Crystal record: BaGdSi4 (Immm)

The starting structure is that of BaSi2 (P6/mmm), with 1/2 of the Ba replaced by Gd in one ordered arrangement.

How was it computed?
PBEsol: plane-wave DFT (VASP), gave the structure
SevenNet-0: machine-learned potential, relaxed for itself

Computing times, on virtual CPUs of a shared server
Method | k-points | One run
PBEsol (VASP) | 10×10×10 | 26 min on 16 CPUs
SevenNet-0 | n/a | under 1 s on 1 CPU
One run is the wall time to compute the 6-atom cell from scratch, at fixed geometry with those k-points, plus any analysis of its bands, orbitals and charges, which differs between methods.

The density of states is a broadened average over interpolated bands, and can be 20% or more from the value at the Fermi level itself. PBEsol: Without U the 4f levels lie too near the Fermi level. The spins were started parallel, and another order may lie lower.

Where are the atoms?
data_BaGdSi4
_symmetry_space_group_name_H-M 'Immm'
_symmetry_Int_Tables_number 71
_cell_length_a 3.91
_cell_length_b 7.407
_cell_length_c 9.013
_cell_angle_alpha 90
_cell_angle_beta 90
_cell_angle_gamma 90
loop_
_atom_site_label
_atom_site_fract_x
_atom_site_fract_y
_atom_site_fract_z
Si1 0 0.3385 0.2682
Ba1 0 0 0.5
Gd1 0 0 0

What is known of its stability?
At 0 K, SevenNet-0 finds it unstable, with imaginary vibration at the zone centre (down to 63i cm⁻¹).

What does the calculation predict?
Formation energy (eV/atom): PBEsol gives −0.453, SevenNet-0 gives −0.448
Spin moment per atom (μB): PBEsol gives 1.15
Volume per atom (Å³): PBEsol gives 21.75, SevenNet-0 gives 22.59
Bulk modulus (GPa): SevenNet-0 gives 58
Density of states at E_F (states/eV per atom): PBEsol gives 0.51

It has no band gap in PBEsol, and the states at the Fermi level are mainly Gd f and Si p.